Relaxed structures: V2N

Films of V2N with (110) faces were cut to different thicknesses. Each has the bulk's composition, and bare surfaces. The in-plane lattice was held at the bulk's, and all atoms relaxed.

The (110) surface of V2N (I41/amd), 4.2 Å film, relaxed in PBEsol (Quantum ESPRESSO):
9
Lattice="4.8648 -0.0003 0 -1.6318 4.583 0 0 0 15.8067" pbc="T T F"
N 1.617 2.291 6.473
V 3.153 1.31 6.702
V 0.08 3.273 6.702
N 2.432 0 7.903
V 0.788 1.16 7.903
V 2.445 3.423 7.903
V 3.425 1.118 9.105
V -0.192 3.465 9.105
N 0 0 9.333

The (110) surface of V2N (I41/amd), 5.6 Å film, relaxed in PBEsol (Quantum ESPRESSO):
12
Lattice="4.8648 -0.0003 0 -1.6318 4.583 0 0 0 17.21" pbc="T T F"
N 1.617 2.291 6.478
V 3.16 1.355 6.725
V 0.073 3.228 6.725
N 2.432 0 7.86
V 0.801 1.104 7.894
V 2.432 3.479 7.894
N 0 0 9.35
V 3.234 1.104 9.316
V -0.001 3.479 9.316
V 0.727 1.355 10.485
V 2.506 3.228 10.485
N -0.816 2.292 10.732

The (110) surface of V2N (I41/amd), 7.0 Å film, relaxed in PBEsol (Quantum ESPRESSO):
15
Lattice="4.8648 -0.0003 0 -1.6318 4.583 0 0 0 18.6134" pbc="T T F"
N 1.617 2.291 6.452
V 3.151 1.356 6.723
V 0.082 3.227 6.723
N 2.432 0 7.879
V 0.816 1.118 7.893
V 2.417 3.464 7.893
N 0 0 9.307
V 3.261 1.131 9.307
V -0.028 3.451 9.307
V 0.78 1.143 10.72
N -0.816 2.292 10.734
V 2.453 3.439 10.72
V 3.013 1.16 11.891
V 0.221 3.423 11.891
N 1.617 2.291 12.161
